Crystal record: Tb2Co3P5 (Ibam)

The starting structure is that of Er2Ni3Si5 (Ibam), with Er replaced by Tb, Ni replaced by Co, and Si replaced by P.

VASP relaxed the atoms and the lattice in PBE, with PBE PAW potentials (P, Co, Tb_3), a 520 eV cutoff, Gaussian smearing of 0.1 eV and 5×5×5 k-points along the computed cell's own vectors. The spins are collinear and spin–orbit coupling is left out, so no moment has an orbital part. An atom's moment is the part within a sphere round it, so the atoms' moments needn't add up to the cell's.

Computing times, on virtual CPUs of a shared server
Method | k-points | Work | Runs | Total CPU time
PBE (VASP) | 5×5×5 | 1 cell of 20 atoms, relaxed | 5 | 5 h
A total includes any relaxation, mostly from another method's geometry, and further runs for band edges, spin states, other properties or references, whose cells and meshes can differ.

The 4f electrons of Tb are frozen in the core, as in Tb³⁺, so no computed moment includes theirs. By Hund's rules the free ion has 9 μB, from spin and orbit together, and a crystal's field can lower that. The PBE formation energy is against the pure elements, each relaxed by the same method, and has no fitted corrections. In a test on known compounds, such values lay typically 0.05 eV per atom from measured enthalpies, and over 0.18 in one case of ten. It doesn't show whether the crystal is stable against other compounds.

The crystal is orthorhombic (Ibam). Its 20-atom cell in fractional coordinates:
a, b, c = 7.639, 7.639, 7.639 Å; α, β, γ = 105.96°, 91.21°, 134.74°
P 0.75 0.25 0.5
P 0.25 0.75 0.5
P 0.9762 0.75 0.2262
P 0.5238 0.75 0.7738
P 0.0238 0.25 0.7738
P 0.4762 0.25 0.2262
P 0.8959 0.154 0.0498
P 0.1041 0.846 0.9502
P 0.3959 0.346 0.7419
P 0.6041 0.654 0.2581
Co 0.75 0.75 0
Co 0.25 0.25 0
Co 0.8589 0.3945 0.2535
Co 0.1411 0.6055 0.7465
Co 0.3589 0.1055 0.4644
Co 0.6411 0.8945 0.5356
Tb 0.6308 0.2276 0.8584
Tb 0.3692 0.7724 0.1416
Tb 0.1308 0.2724 0.4033
Tb 0.8692 0.7276 0.5967

Spin moments in μB, without the 4f electrons of Tb, in the same order of atoms:
PBE: 0.00 0.00 0.00 0.00 0.00 0.00 0.00 0.00 0.00 0.00 0.00 0.00 0.00 0.00 0.00 0.00 0.00 0.00 0.00 0.00

Property | Method and value
Net spin moment of the 20-atom cell, without the 4f electrons of Tb | PBE gives 0.00 μB
Formation energy | PBE gives −0.872 eV/atom
Volume | PBE gives 14.45 Å³ per atom

In PBE the state given has no atom with a moment of 0.1 μB or more, and no gap or one of under 0.1 eV. Its spins started with sizes of 2.5 μB on Co. The crystal was first relaxed from a start with parallel spins, and two other patterns of signs were then tried at that geometry. Both ended with much the same moments as the first. An order that wasn't tried may lie lower. The relaxation kept the symmetry of the atoms and their starting spins. Any distortions of under 0.02 Å were then averaged out.